Ba2Ca2AsBiS (I4mm)

Ba2Ca2AsBiS was built from Ba2Ca2SbBiS (I4mm) by replacing Sb by As.

Structure relaxed by HSE06 in the program VASP. Relaxed separately: r2SCAN (VASP) and the machine-learned potential MACE-MPA-0+D3(BJ).

Computing times, on virtual CPUs of a shared Intel Xeon server
Method | k-points | One run
HSE06 (VASP) | 3×3×3 | not given
r2SCAN (VASP) | 5×5×5 | not given
rSCAN (GPAW) | 5×5×5 | 18 min on 2 CPUs
HSE03 (VASP) | 3×3×3 | not given
MACE-MPA-0+D3(BJ) | n/a | under 1 s on 1 CPU
One run is the wall time to compute the 7-atom cell from scratch, at fixed geometry with those k-points, plus any analysis of its bands, orbitals and charges, which differs between methods. Semilocal runs correct the energies, forces and stresses of HSE06 (VASP) for a coarse k-mesh, and a single run's time leaves them out.

A machine-learned potential finds that this structure, once disturbed, distorts and gains at least 25 meV per atom. Spin-orbit coupling is left out of the properties listed below, though the crystal holds Bi. The formation energy's elemental references include the S8 molecule. The HSE06 k-mesh is coarse, which can put its gap about 0.05 eV off.

The crystal is tetragonal (I4mm). Its primitive cell in POSCAR format:
Ba2Ca2AsBiS
1.0
0 -5.2067 0
-5.2067 0 0
2.6033 -2.6033 -8.8663
S Ca As Ba Bi
1 2 1 2 1
Direct
0.1744 0.8256 0.6511
0.6671 0.8329 0.6658
0.1671 0.3329 0.6658
0.5492 0.4508 0.9017
0.9999 0.0001 0.0002
0.3519 0.6481 0.2962
0.8011 0.1989 0.3977

At 0 K, MACE-MPA-0+D3(BJ) finds it unstable, with imaginary vibration in a supercell of 28 atoms (down to 60i cm⁻¹).

Band gap (eV): HSE06 gives 1.03, r2SCAN gives 0.80
Formation energy (eV/atom): HSE06 gives −1.462, r2SCAN gives −1.553, MACE-MPA-0+D3(BJ) gives −1.367
Volume per atom (Å³): HSE06 gives 34.34, r2SCAN gives 34.46, MACE-MPA-0+D3(BJ) gives 33.41
Bulk modulus (GPa): MACE-MPA-0+D3(BJ) gives 36

In HSE06 the gap is direct. SOGGA typically makes a semiconductor's gap 1.2 eV too narrow. SOGGA in the program VASP disagrees on the band gap, giving 0.33 eV. PBEsol in the program VASP disagrees on the band gap, giving 0.39 eV.